Relaxed structures: WSi2

In WSi2, one Si atom in 18 was replaced by Co, Tl or Bi. All runs used one cell of 27 atoms, in which the atoms and the lattice relaxed.

WSi2 (P6222), relaxed in r2SCAN+rVV10:
{"group": "P6_222", "cell": {"a": 4.572, "c": 6.601}, "sites": [["Si", "6j", 0.1636, 0.3272, 0.5], ["W", "3d", 0, 0.5, "1/6"]]}

Co substituting for Si in WSi2 (P6222), 1 in 18, relaxed in r2SCAN:
27
Lattice="6.9473 4.0004 0.0201 6.9473 -4.0004 0.0201 -4.6514 0 -6.4923" pbc="T T T"
W -2.271 -0.046 -6.453
Si 4.604 1.286 -6.46
Si 0.172 -1.415 -6.432
Si 5.716 -0.64 -4.353
Si 8.176 0.684 -4.438
Si 1.137 -0.626 -4.282
Si -1.107 0.629 -4.322
Si 3.486 0.647 -4.293
W 1.153 1.99 -4.308
W 5.779 2.002 -4.304
Si 3.418 3.358 -4.325
W 3.478 -1.991 -4.24
W 5.765 -1.991 -2.212
Si 8.106 -0.626 -2.17
Si 5.758 0.647 -2.159
Si 3.527 -0.64 -2.1
Si 10.35 0.629 -2.13
W 3.464 2.002 -2.148
W 8.09 1.99 -2.144
Si 5.825 3.358 -2.128
Si 1.067 0.684 -2.014
Co 6.947 -2.703 0.02
Si 9.071 -1.415 -0.02
W 6.947 0.046 0.02
W 11.515 -0.046 0
Si 4.639 1.286 0.008
Si 6.947 2.902 0.02

Co substituting for Si in WSi2 (P6222), 1 in 18, relaxed in PBEsol:
27
Lattice="6.9354 3.9972 0.0198 6.9354 -3.9972 0.0198 -4.6431 0 -6.4876" pbc="T T T"
Si 4.596 1.287 -6.456
Si 0.172 -1.414 -6.429
W -2.27 -0.046 -6.449
Si 8.163 0.684 -4.435
Si 1.137 -0.623 -4.277
Si 5.71 -0.642 -4.35
Si -1.109 0.63 -4.32
Si 3.478 0.647 -4.29
W 1.152 1.987 -4.304
W 5.77 2.001 -4.304
Si 3.417 3.352 -4.319
W 3.47 -1.991 -4.238
W 5.757 -1.991 -2.21
Si 8.091 -0.623 -2.171
Si 5.75 0.647 -2.158
Si 3.518 -0.642 -2.098
Si 10.337 0.63 -2.128
W 3.458 2.001 -2.145
W 8.076 1.987 -2.144
Si 5.811 3.352 -2.129
Si 1.065 0.684 -2.013
Co 6.935 -2.696 0.02
Si 9.056 -1.414 -0.019
W 6.935 0.049 0.02
W 11.498 -0.046 0.001
Si 4.631 1.287 0.008
Si 6.935 2.894 0.02

Co substituting for Si in WSi2 (P6222), 1 in 18, relaxed in r2SCAN+rVV10:
27
Lattice="6.9342 3.993 0.0195 6.9342 -3.993 0.0195 -4.6421 0 -6.4839" pbc="T T T"
Si 4.596 1.283 -6.452
Si 0.169 -1.411 -6.425
W -2.267 -0.045 -6.444
Si 8.16 0.682 -4.433
Si 1.135 -0.625 -4.278
Si 5.707 -0.639 -4.347
Si -1.106 0.628 -4.317
Si 3.48 0.646 -4.288
W 1.151 1.986 -4.303
W 5.769 1.998 -4.299
Si 3.412 3.351 -4.319
W 3.471 -1.988 -4.237
W 5.755 -1.988 -2.208
Si 8.091 -0.625 -2.167
Si 5.747 0.646 -2.157
Si 3.519 -0.639 -2.098
Si 10.332 0.628 -2.128
W 3.458 1.998 -2.146
W 8.076 1.986 -2.142
Si 5.814 3.351 -2.125
Si 1.066 0.682 -2.012
Co 6.934 -2.698 0.02
Si 9.058 -1.411 -0.02
W 6.934 0.046 0.02
W 11.493 -0.045 0
Si 4.63 1.283 0.007
Si 6.934 2.894 0.02

Tl substituting for Si in WSi2 (P6222), 1 in 18, relaxed in r2SCAN:
27
Lattice="6.9775 4.0211 0.0334 6.9775 -4.0211 0.0334 -4.6837 0 -6.6502" pbc="T T T"
Si 4.65 -1.296 -6.579
Si -0.037 1.33 -6.626
Si 1.125 -0.672 -4.442
Si 5.744 -0.63 -4.388
Si -1.148 0.636 -4.417
Si 3.494 0.675 -4.4
W 1.147 2.017 -4.4
W 5.805 2.014 -4.386
Si 3.443 3.373 -4.411
W 3.5 -1.978 -4.309
Si 8.087 0.609 -4.298
W 5.772 -1.978 -2.275
Si 1.185 0.609 -2.286
Si 3.527 -0.63 -2.195
Si 10.419 0.636 -2.167
Si 5.778 0.675 -2.183
W 3.466 2.014 -2.198
W 8.124 2.017 -2.183
Si 5.829 3.373 -2.173
Si 8.146 -0.672 -2.142
Tl 6.978 -2.711 0.033
Si 4.621 -1.296 -0.004
W 2.415 -0.055 0.011
W 6.977 0.099 0.033
Si 9.309 1.33 0.043
Si 6.978 2.63 0.033
W 11.54 -0.055 0.055

Tl substituting for Si in WSi2 (P6222), 1 in 18, relaxed in PBEsol:
27
Lattice="6.9673 4.0162 0.0329 6.9673 -4.0162 0.0329 -4.6765 0 -6.6411" pbc="T T T"
Si 4.64 -1.298 -6.571
W -2.266 -0.054 -6.629
Si -0.036 1.329 -6.617
Si 1.125 -0.672 -4.436
Si 5.738 -0.631 -4.384
Si -1.147 0.637 -4.412
Si 3.487 0.674 -4.395
W 1.145 2.014 -4.395
W 5.797 2.011 -4.382
Si 3.44 3.368 -4.404
W 3.495 -1.976 -4.303
Si 8.076 0.61 -4.296
W 5.763 -1.976 -2.272
Si 1.182 0.61 -2.28
Si 3.52 -0.631 -2.191
Si 10.405 0.637 -2.163
Si 5.771 0.674 -2.18
W 3.461 2.011 -2.193
W 8.113 2.014 -2.18
Si 5.819 3.368 -2.171
Si 8.133 -0.672 -2.139
Tl 6.967 -2.706 0.033
Si 4.618 -1.298 -0.004
W 6.967 0.098 0.033
Si 9.294 1.329 0.042
Si 6.967 2.633 0.033
W 11.524 -0.054 0.054

Tl substituting for Si in WSi2 (P6222), 1 in 18, relaxed in r2SCAN+rVV10:
27
Lattice="6.9635 4.0135 0.0329 6.9635 -4.0135 0.0329 -4.6739 0 -6.6408" pbc="T T T"
Si 4.641 -1.294 -6.571
Si -0.037 1.327 -6.617
Si 1.123 -0.671 -4.436
Si 5.734 -0.63 -4.383
Si -1.146 0.635 -4.411
Si 3.486 0.673 -4.395
W 1.145 2.013 -4.395
W 5.793 2.01 -4.38
Si 3.436 3.367 -4.405
W 3.492 -1.975 -4.304
Si 8.072 0.609 -4.293
W 5.761 -1.975 -2.271
Si 1.181 0.609 -2.282
Si 3.519 -0.63 -2.193
Si 10.399 0.635 -2.164
Si 5.767 0.673 -2.18
W 3.46 2.01 -2.195
W 8.108 2.013 -2.18
Si 5.817 3.367 -2.17
Si 8.13 -0.671 -2.139
Tl 6.964 -2.705 0.033
Si 4.612 -1.294 -0.004
W 2.409 -0.054 0.011
W 6.964 0.097 0.033
Si 9.29 1.327 0.042
Si 6.964 2.627 0.033
W 11.518 -0.054 0.055

Bi substituting for Si in WSi2 (P6222), 1 in 18, relaxed in r2SCAN:
27
Lattice="6.9854 4.0196 0.0249 6.9854 -4.0196 0.0249 -4.681 0 -6.706" pbc="T T T"
W 6.858 -0.045 -6.661
Si -0.03 1.328 -6.684
Si 4.695 -1.269 -6.635
Si 1.115 -0.676 -4.487
Si -1.137 0.652 -4.455
W 3.508 -1.962 -4.363
Si 5.758 -0.632 -4.429
Si 3.508 0.682 -4.446
W 1.164 2.015 -4.449
W 5.812 2.023 -4.439
Si 3.469 3.364 -4.441
Si 8.055 0.595 -4.291
Si 1.234 0.595 -2.365
W 5.782 -1.962 -2.293
Si 8.175 -0.676 -2.169
Si 3.532 -0.632 -2.227
Si 5.782 0.682 -2.21
Si 10.427 0.652 -2.201
W 3.478 2.023 -2.217
W 8.126 2.015 -2.208
Si 5.821 3.364 -2.215
Bi 6.985 -2.741 0.025
Si 4.594 -1.269 -0.021
W 2.431 -0.045 0.005
W 6.985 0.079 0.025
Si 9.32 1.328 0.027
Si 6.985 2.571 0.025

Bi substituting for Si in WSi2 (P6222), 1 in 18, relaxed in PBEsol:
27
Lattice="6.9734 4.0146 0.0247 6.9734 -4.0146 0.0247 -4.6727 0 -6.6994" pbc="T T T"
W 6.849 -0.044 -6.657
Si -0.03 1.328 -6.678
Si 4.684 -1.272 -6.629
Si 1.117 -0.678 -4.484
Si -1.137 0.652 -4.453
W 3.502 -1.96 -4.358
Si 5.751 -0.632 -4.427
Si 3.5 0.682 -4.442
W 1.16 2.013 -4.446
W 5.803 2.02 -4.436
Si 3.463 3.36 -4.437
Si 8.045 0.597 -4.289
Si 1.229 0.597 -2.361
W 5.772 -1.96 -2.292
Si 8.158 -0.678 -2.166
Si 3.523 -0.632 -2.223
Si 5.774 0.682 -2.208
Si 10.411 0.652 -2.197
W 3.471 2.02 -2.214
W 8.114 2.013 -2.204
Si 5.811 3.36 -2.213
Bi 6.973 -2.734 0.025
Si 4.59 -1.272 -0.021
W 2.425 -0.044 0.007
W 6.973 0.079 0.025
Si 9.304 1.328 0.028
Si 6.973 2.572 0.025

Bi substituting for Si in WSi2 (P6222), 1 in 18, relaxed in r2SCAN+rVV10:
27
Lattice="6.9706 4.012 0.0242 6.9706 -4.012 0.0242 -4.6704 0 -6.6966" pbc="T T T"
W 6.847 -0.044 -6.653
Si -0.029 1.325 -6.675
Si 4.686 -1.268 -6.626
Si 1.114 -0.675 -4.481
Si -1.135 0.651 -4.45
W 3.5 -1.959 -4.359
Si 5.747 -0.632 -4.424
Si 3.5 0.681 -4.441
W 1.161 2.012 -4.443
W 5.8 2.019 -4.434
Si 3.461 3.358 -4.436
Si 8.041 0.595 -4.287
Si 1.23 0.595 -2.361
W 5.771 -1.959 -2.289
Si 8.157 -0.675 -2.167
Si 3.524 -0.632 -2.224
Si 5.771 0.681 -2.207
Si 10.406 0.651 -2.198
W 3.471 2.019 -2.214
W 8.109 2.012 -2.205
Si 5.809 3.358 -2.212
Bi 6.971 -2.735 0.024
Si 4.585 -1.268 -0.022
W 2.424 -0.044 0.004
W 6.971 0.078 0.024
Si 9.3 1.325 0.027
Si 6.971 2.568 0.024
